Relaxed structures: GeSiN2O

In GeSiN2O, one Ge atom in 7 was replaced by Al or Sb. All runs used one cell of 35 atoms, in which the atoms and the lattice relaxed.

GeSiN2O (P1), relaxed in r2SCAN (VASP):
35
Lattice="2.2357 5.9565 -4.2182 -0.6588 -1.489 -8.4022 -7.3677 1.4897 4.252" pbc="T T T"
O 0.702 2.979 -11.081
N -2.509 4.468 -8.954
Si -2.636 2.979 -8.054
N -4.191 2.979 -7.288
N 0.94 4.467 -7.322
N -4.191 5.957 -7.288
O -1.534 0 -6.863
O -1.534 2.979 -6.863
Ge -4.923 1.489 -6.568
Ge 0.208 2.978 -6.602
Ge -4.923 4.468 -6.568
N 0.386 2.978 -4.77
N 0.386 5.957 -4.77
N -4.745 1.49 -4.736
N -4.745 4.468 -4.736
Si 0.259 1.489 -3.87
Si 0.259 4.468 -3.87
Si -4.872 0.001 -3.836
Si -4.872 2.979 -3.836
Si -4.873 5.957 -3.836
N -1.296 1.489 -3.104
N -6.427 2.979 -3.07
N -1.296 4.467 -3.104
O -3.77 0.001 -2.645
O -3.771 2.979 -2.645
O -3.771 5.957 -2.645
Ge -2.028 0 -2.384
Ge -7.159 1.489 -2.35
Ge -2.028 2.978 -2.384
Ge -2.028 5.956 -2.384
N -1.85 2.979 -0.552
N -6.981 1.49 -0.518
Si -1.977 1.489 0.348
N -3.532 1.489 1.114
O -6.007 2.979 1.573

GeSiN2O (started in P1), relaxed in PBEsol (Quantum ESPRESSO) (doubtful: it relaxed to a cell whose proportions differ from the given one's by over 8%):
{"group": "Cm", "cell": {"a": 10.194, "b": 2.984, "c": 4.781, "beta": 117.39}, "sites": [["Ge", "2a", 0.3222, 0, 0.073], ["N", "2a", 0.2089, 0, 0.2827], ["N", "2a", 0.2884, 0.5, 0.8344], ["O", "2a", 0.0057, 0.5, 0.3803], ["Si", "2a", 0.1748, 0.5, 0.4292]]}

Al substituting for Ge in GeSiN2O (P1), 1 in 7, spin-polarized, relaxed in r2SCAN (VASP):
35
Lattice="2.2606 5.9717 -4.2487 -0.6571 -1.495 -8.4614 -7.4387 1.494 4.2894" pbc="T T T"
O 0.768 2.983 -11.234
N -2.584 4.476 -9.017
Si -2.663 2.982 -8.111
N -4.183 2.979 -7.274
N 0.994 4.479 -7.31
N -4.147 5.972 -7.217
O -1.51 0.001 -7.027
O -1.499 2.992 -6.983
Ge -4.953 1.492 -6.602
Ge 0.231 2.971 -6.64
Ge -4.939 4.484 -6.599
N -4.879 1.489 -4.76
N 0.334 2.99 -4.8
N -4.857 4.474 -4.759
N 0.324 5.972 -4.808
Si 0.256 1.497 -3.896
Si 0.262 4.484 -3.9
Si -4.928 5.968 -3.852
Si -4.936 -0.009 -3.846
Si -4.941 2.987 -3.842
N -1.262 1.497 -3.064
N -1.263 4.483 -3.074
N -6.414 2.98 -2.97
O -3.745 0.008 -2.752
O -3.749 2.974 -2.748
O -3.759 5.959 -2.731
Ge -2.028 0.001 -2.388
Al -7.279 1.49 -2.363
Ge -2.03 2.994 -2.394
Ge -2.03 5.972 -2.39
N -1.939 2.991 -0.562
N -7.161 1.493 -0.498
Si -2.019 1.496 0.348
N -3.555 1.495 1.162
O -6.023 2.989 1.522

Al substituting for Ge in GeSiN2O (P1), 1 in 7, spin-polarized, relaxed in PBEsol (Quantum ESPRESSO) (doubtful: it relaxed to a cell whose proportions differ from the given one's by over 8%):
35
Lattice="2.2642 5.9856 -4.2586 -0.661 -1.4983 -8.4825 -7.4559 1.4984 4.2978" pbc="T T T"
O 0.76 2.992 -11.251
N -2.589 4.486 -9.044
Si -2.669 2.988 -8.133
N -4.197 2.986 -7.296
N 0.993 4.49 -7.331
N -4.16 5.984 -7.241
O -1.519 0.001 -7.038
O -1.51 2.999 -6.989
Ge 0.231 2.98 -6.659
Ge -4.971 1.496 -6.624
Ge -4.955 4.496 -6.623
N -4.892 1.493 -4.777
N 0.336 2.995 -4.815
N -4.872 4.489 -4.778
N 0.321 5.986 -4.825
Si -4.946 -0.01 -3.86
Si 0.261 1.494 -3.908
Si -4.951 2.997 -3.856
Si 0.264 4.494 -3.913
Si -4.936 5.991 -3.866
N -1.267 1.502 -3.074
N -1.269 4.493 -3.086
N -6.43 2.992 -2.984
O -3.76 0.011 -2.75
O -3.763 2.98 -2.748
O -3.778 5.963 -2.721
Ge -2.033 0.002 -2.4
Al -7.293 1.494 -2.364
Ge -2.034 3.001 -2.403
Ge -2.04 5.984 -2.4
N -1.945 2.998 -0.567
N -7.164 1.498 -0.5
Si -2.022 1.499 0.346
N -3.568 1.498 1.16
O -6.047 3.006 1.544

Sb substituting for Ge in GeSiN2O (P1), 1 in 7, spin-polarized, relaxed in r2SCAN (VASP):
35
Lattice="2.3205 5.9933 -4.1898 -0.6251 -1.5034 -8.3217 -7.5738 1.4962 4.259" pbc="T T T"
O 0.909 3.041 -11.044
N -2.504 4.458 -8.856
Si -2.619 2.961 -7.944
N -4.176 2.932 -7.151
N 1.063 4.541 -7.249
N -4.098 5.889 -7.138
O -1.414 2.943 -6.85
O -2.036 -0.017 -6.518
Ge -5.052 1.475 -6.493
Ge 0.331 3.061 -6.537
Ge -4.919 4.435 -6.481
N -4.873 1.483 -4.654
N 0.409 3.031 -4.707
N -4.809 4.496 -4.659
N 0.382 6.018 -4.701
Si 0.285 1.509 -3.852
Si -4.911 -0.033 -3.773
Si -4.9 3.004 -3.759
Si 0.315 4.519 -3.801
Si -4.964 6.006 -3.784
N -1.256 1.511 -3.056
N -1.233 4.503 -3.001
N -6.396 3.102 -2.912
O -3.723 2.974 -2.652
O -3.749 -0.014 -2.649
O -3.856 5.95 -2.593
Sb -7.568 1.502 -2.534
Ge -2.015 0.029 -2.358
Ge -2.106 5.968 -2.361
Ge -1.993 2.994 -2.343
N -7.189 1.509 -0.495
N -1.925 2.958 -0.503
Si -2.238 1.49 0.388
N -3.859 1.479 0.992
O -6.173 3.051 1.591

Sb substituting for Ge in GeSiN2O (P1), 1 in 7, spin-polarized, relaxed in PBEsol (Quantum ESPRESSO) (doubtful: it relaxed to a cell whose proportions differ from the given one's by over 8%):
35
Lattice="2.3172 6.0032 -4.1962 -0.635 -1.5059 -8.3404 -7.5746 1.499 4.2596" pbc="T T T"
O 0.887 3.051 -11.045
N -2.496 4.465 -8.883
Si -2.623 2.966 -7.966
N 1.051 4.546 -7.273
N -4.193 2.938 -7.186
N -4.121 5.901 -7.189
O -1.435 2.945 -6.843
Ge 0.32 3.062 -6.556
O -2.08 -0.015 -6.523
Ge -5.063 1.479 -6.517
Ge -4.931 4.445 -6.509
N -4.859 1.486 -4.677
N 0.422 3.034 -4.72
N -4.797 4.506 -4.681
N 0.389 6.029 -4.717
Si -4.909 -0.032 -3.792
Si 0.291 1.515 -3.85
Si -4.9 3.007 -3.779
Si 0.318 4.527 -3.811
Si -4.96 6.012 -3.789
N -1.268 1.515 -3.076
N -6.42 3.105 -2.959
N -1.244 4.51 -3.024
O -3.767 -0.015 -2.636
O -3.745 2.977 -2.638
O -3.87 5.947 -2.572
Sb -7.584 1.503 -2.524
Ge -2.022 0.028 -2.371
Ge -2.003 3.001 -2.357
Ge -2.11 5.978 -2.372
N -7.168 1.512 -0.487
N -1.914 2.963 -0.513
Si -2.24 1.493 0.381
N -3.878 1.482 0.969
O -6.186 3.068 1.621
